Monoclinic BaSr2ZnTe4 from first principles

This crystal was derived from BaSr2CaTe4 (P2/m) by replacing Ca by Zn.

GPAW relaxed the cell in PBEsol, with GPAW's PBE PAW data sets, plane waves to 550 eV, Gaussian smearing of 0.02 eV. That geometry also served for the hybrid HSE06 (VASP). A copy was also relaxed with the machine-learned potential MACE-MPA-0.

Computing times, on virtual CPUs of a shared AMD EPYC server
Method | k-points | One run
PBEsol (GPAW) | 3×5×3 | 4.9 min on 2 CPUs
r2SCAN (VASP) | 3×5×3 | not given
MS-PBEl (VASP) | 3×5×3 | not given
B1WC (VASP) | 2×3×2 | not given
HSE06 (VASP) | 2×4×2 | not given
MACE-MPA-0 | n/a | under 1 s on 1 CPU
One run is the wall time to compute the 8-atom cell from scratch, at fixed geometry with those k-points, plus any analysis of its bands, orbitals and charges, which differs between methods. Semilocal runs correct the energies, forces and stresses of HSE06 (VASP) for a coarse k-mesh, and a single run's time leaves them out.

A machine-learned potential finds that this structure, once disturbed, distorts and gains at least 114 meV per atom. Spin-orbit coupling is left out of the properties listed below, though the crystal holds Te. The HSE06 k-mesh is coarse, which can put its gap about 0.05 eV off.

Monoclinic, P2/m (No. 10), with a = 8.132 Å, b = 4.487 Å, c = 8.215 Å, β = 110.5°
Zn 1e (1/2, 1/2, 0)
Sr 1f (0, 1/2, 1/2), 1g (1/2, 0, 1/2)
Te 2m (0.700, 0, 0.210), 2n (0.251, 1/2, 0.268)
Ba 1a (0, 0, 0)

Band gap (eV): PBEsol gives 0.38, HSE06 gives 1.22
Formation energy (eV/atom): PBEsol gives −1.186, MACE-MPA-0 gives −1.248
Volume per atom (Å³): PBEsol gives 35.10, MACE-MPA-0 gives 37.01
Harmonic-mean electron mass (m_e): PBEsol gives 0.097, HSE06 gives 0.153
Harmonic-mean hole mass (m_e): PBEsol gives 0.26, HSE06 gives 0.33
Highest TO phonon at Γ (cm⁻¹): PBEsol gives 161, MACE-MPA-0 gives 153

In PBEsol the gap is direct; the valence edge is mainly Te p; the conduction edge is mainly Zn s and Te s.

At 0 K, PBEsol finds it unstable, with imaginary vibration at the zone centre (down to 61i cm⁻¹).